Relaxed structures: SrSnO3

Biaxial strain was applied to SrSnO3 in the (100) plane. Positive strain is tensile. The atoms and the rest of the lattice relaxed, so that the only stress is the imposed one.

SrSnO3 (I4/mcm), -3% biaxial strain in the (100) plane, relaxed in r2SCAN (VASP):
{"group": "Ibam", "cell": {"a": 5.515, "b": 5.822, "c": 7.993}, "sites": [["O", "4a", 0, 0, 0.25], ["O", "8j", 0.1982, 0.2987, 0], ["Sn", "4c", 0, 0, 0], ["Sr", "4b", 0, 0.5, 0.25]]}

SrSnO3 (I4/mcm), -3% biaxial strain in the (100) plane, relaxed in PBEsol (VASP):
{"group": "Ibam", "cell": {"a": 5.499, "b": 5.812, "c": 8.007}, "sites": [["O", "4a", 0, 0, 0.25], ["O", "8j", 0.193, 0.3035, 0], ["Sn", "4c", 0, 0, 0], ["Sr", "4b", 0, 0.5, 0.25]]}

SrSnO3 (I4/mcm), -1.5% biaxial strain in the (100) plane, relaxed in r2SCAN (VASP):
{"group": "Ibam", "cell": {"a": 5.6, "b": 5.752, "c": 8.117}, "sites": [["O", "4a", 0, 0, 0.25], ["O", "8j", 0.1981, 0.3004, 0], ["Sn", "4c", 0, 0, 0], ["Sr", "4b", 0, 0.5, 0.25]]}

SrSnO3 (I4/mcm), -1.5% biaxial strain in the (100) plane, relaxed in PBEsol (VASP):
{"group": "Ibam", "cell": {"a": 5.584, "b": 5.74, "c": 8.13}, "sites": [["O", "4a", 0, 0, 0.25], ["O", "8j", 0.193, 0.3053, 0], ["Sn", "4c", 0, 0, 0], ["Sr", "4b", 0, 0.5, 0.25]]}

SrSnO3 (I4/mcm), +1.5% biaxial strain in the (100) plane, relaxed in r2SCAN (VASP):
{"group": "Ibam", "cell": {"a": 5.621, "b": 5.771, "c": 8.364}, "sites": [["O", "4a", 0, 0, 0.25], ["O", "8j", 0.1961, 0.3025, 0], ["Sn", "4c", 0, 0, 0], ["Sr", "4b", 0, 0.5, 0.25]]}

SrSnO3 (I4/mcm), +1.5% biaxial strain in the (100) plane, relaxed in PBEsol (VASP):
{"group": "Ibam", "cell": {"a": 5.601, "b": 5.755, "c": 8.378}, "sites": [["O", "4a", 0, 0, 0.25], ["O", "8j", 0.1909, 0.3075, 0], ["Sn", "4c", 0, 0, 0], ["Sr", "4b", 0, 0.5, 0.25]]}

SrSnO3 (I4/mcm), +3% biaxial strain in the (100) plane, relaxed in r2SCAN (VASP):
{"group": "Ibam", "cell": {"a": 5.558, "b": 5.856, "c": 8.488}, "sites": [["O", "4a", 0, 0, 0.25], ["O", "8j", 0.1944, 0.3031, 0], ["Sn", "4c", 0, 0, 0], ["Sr", "4b", 0, 0.5, 0.25]]}

SrSnO3 (I4/mcm), +3% biaxial strain in the (100) plane, relaxed in PBEsol (VASP):
{"group": "Ibam", "cell": {"a": 5.536, "b": 5.84, "c": 8.502}, "sites": [["O", "4a", 0, 0, 0.25], ["O", "8j", 0.1889, 0.3081, 0], ["Sn", "4c", 0, 0, 0], ["Sr", "4b", 0, 0.5, 0.25]]}

SrSnO3 (I4/mcm), +3% biaxial strain in the (100) plane, other dimensions held, relaxed in r2SCAN (VASP):
{"group": "Ibam", "cell": {"a": 5.685, "b": 5.856, "c": 8.488}, "sites": [["O", "4a", 0, 0, 0.25], ["O", "8j", 0.1979, 0.3011, 0], ["Sn", "4c", 0, 0, 0], ["Sr", "4b", 0, 0.5, 0.25]]}

SrSnO3 (I4/mcm), +3% biaxial strain in the (100) plane, other dimensions held, relaxed in PBEsol (VASP):
{"group": "Ibam", "cell": {"a": 5.67, "b": 5.84, "c": 8.502}, "sites": [["O", "4a", 0, 0, 0.25], ["O", "8j", 0.1925, 0.3063, 0], ["Sn", "4c", 0, 0, 0], ["Sr", "4b", 0, 0.5, 0.25]]}
